Relaxed structures: AlMoCo6

Biaxial strain was applied to AlMoCo6 in the (11-20) plane. Positive strain is tensile. The atoms and the rest of the lattice relaxed, so that the only stress is the imposed one.

AlMoCo6 (P-6m2), -1.6% biaxial strain in the (11-20) plane, spin-polarized, relaxed in PBE (VASP):
{"group": "Amm2", "cell": {"a": 4.034, "b": 5.165, "c": 8.658}, "sites": [["Al", "2a", 0, 0, 0.3378], ["Co", "2a", 0, 0, 0.8396], ["Co", "2b", 0.5, 0, 0.1652], ["Co", "4d", 0, 0.2407, 0.0831], ["Co", "4e", 0.5, 0.2456, 0.9142], ["Mo", "2b", 0.5, 0, 0.6627]]}

AlMoCo6 (P-6m2), -0.8% biaxial strain in the (11-20) plane, spin-polarized, relaxed in PBE (VASP):
{"group": "Amm2", "cell": {"a": 4.066, "b": 5.119, "c": 8.728}, "sites": [["Al", "2a", 0, 0, 0.3354], ["Co", "2a", 0, 0, 0.8391], ["Co", "2b", 0.5, 0, 0.1655], ["Co", "4d", 0, 0.2415, 0.0818], ["Co", "4e", 0.5, 0.2472, 0.9158], ["Mo", "2b", 0.5, 0, 0.6649]]}

AlMoCo6 (P-6m2), +0.8% biaxial strain in the (11-20) plane, spin-polarized, relaxed in PBE (VASP):
{"group": "Amm2", "cell": {"a": 4.132, "b": 5.045, "c": 8.869}, "sites": [["Al", "2a", 0, 0, 0.6684], ["Co", "2a", 0, 0, 0.1619], ["Co", "2b", 0.5, 0, 0.8343], ["Co", "4d", 0, 0.2428, 0.9202], ["Co", "4e", 0.5, 0.2495, 0.0817], ["Mo", "2b", 0.5, 0, 0.3318]]}

AlMoCo6 (P-6m2), +1.6% biaxial strain in the (11-20) plane, spin-polarized, relaxed in PBE (VASP):
{"group": "Amm2", "cell": {"a": 4.165, "b": 5.014, "c": 8.939}, "sites": [["Al", "2a", 0, 0, 0.67], ["Co", "2a", 0, 0, 0.1622], ["Co", "2b", 0.5, 0, 0.8342], ["Co", "4d", 0, 0.2434, 0.921], ["Co", "4e", 0.5, 0.2497, 0.5806], ["Mo", "2b", 0.5, 0, 0.3304]]}

AlMoCo6 (P-6m2), +1.6% biaxial strain in the (11-20) plane, other dimensions held, spin-polarized, relaxed in PBE (VASP):
{"group": "Amm2", "cell": {"a": 4.165, "b": 5.08, "c": 8.939}, "sites": [["Al", "2a", 0, 0, 0.6685], ["Co", "2a", 0, 0, 0.1619], ["Co", "2b", 0.5, 0, 0.8343], ["Co", "4d", 0, 0.2429, 0.9202], ["Co", "4e", 0.5, 0.2496, 0.0816], ["Mo", "2b", 0.5, 0, 0.3317]]}
